Crystal record: Sn5C4Ge (I-4m2)

This crystal was derived from Si5C4Ge (I-4m2; itself made from SiC by substitution) by replacing Si by Sn.

We optimised the atoms and lattice with plane-wave r2SCAN, keeping the symmetry. For comparison we relaxed it with the hybrid HSE06, PBEsol and the machine-learned potential PET-MAD-S 1.6.

Computing times, on virtual CPUs of a shared Intel Xeon server
Method | k-points | One run
r2SCAN | 8×8×8 | 3 min on 1 CPU
PBEsol | 8×8×8 | 3.1 min on 1 CPU
HSE06 | 8×8×8 | 2.1 min on 12 CPUs
PET-MAD-S 1.6 | n/a | under 1 s on 1 CPU
One run is the wall time to compute the 10-atom cell from scratch, at fixed geometry with those k-points, plus any analysis of its bands, orbitals and charges, which differs between methods.

The formation energy's elemental references include diamond-cubic C. HSE06 tends to make a metal's bands too wide and its moments too large, so a GGA is often nearer to measurement. The density of states is a broadened average over interpolated bands, and can be 20% or more from the value at the Fermi level itself.

The crystal is tetragonal (I-4m2). Its primitive cell in POSCAR format:
Sn5C4Ge
1.0
0 -3.7132 0
-3.7132 0 0
1.8566 -1.8566 -13.2034
C Sn Ge
4 5 1
Direct
0.7039 0.2961 0.5922
0.112 0.888 0.7761
0.888 0.112 0.2239
0.2961 0.7039 0.4078
0.0649 0.4351 0.8701
0.4351 0.0649 0.1299
0.8421 0.6579 0.3159
0.25 0.25 0.5
0.6579 0.8421 0.6841
0.5 0.5 0

At 0 K, r2SCAN finds no imaginary vibration at the zone centre. In r2SCAN it is unstable against its elements.

Property | r2SCAN | HSE06 | PBEsol | PET-MAD-S 1.6
Formation energy (eV/atom) | 0.714 | 0.787 | 0.743 | 0.691
Volume per atom (Å³) | 18.20 | 18.00 | 18.05 | 18.12
Bulk modulus (GPa) | n/a | n/a | n/a | 109
Density of states at E_F (states/eV per atom) | 0.10 | 0.06 | 0.18 | n/a
Highest phonon at Γ (cm⁻¹) | 595 | n/a | 594 | 609

It has no band gap in r2SCAN, and the states at the Fermi level are mainly Ge p and Sn p. It has none in HSE06 either.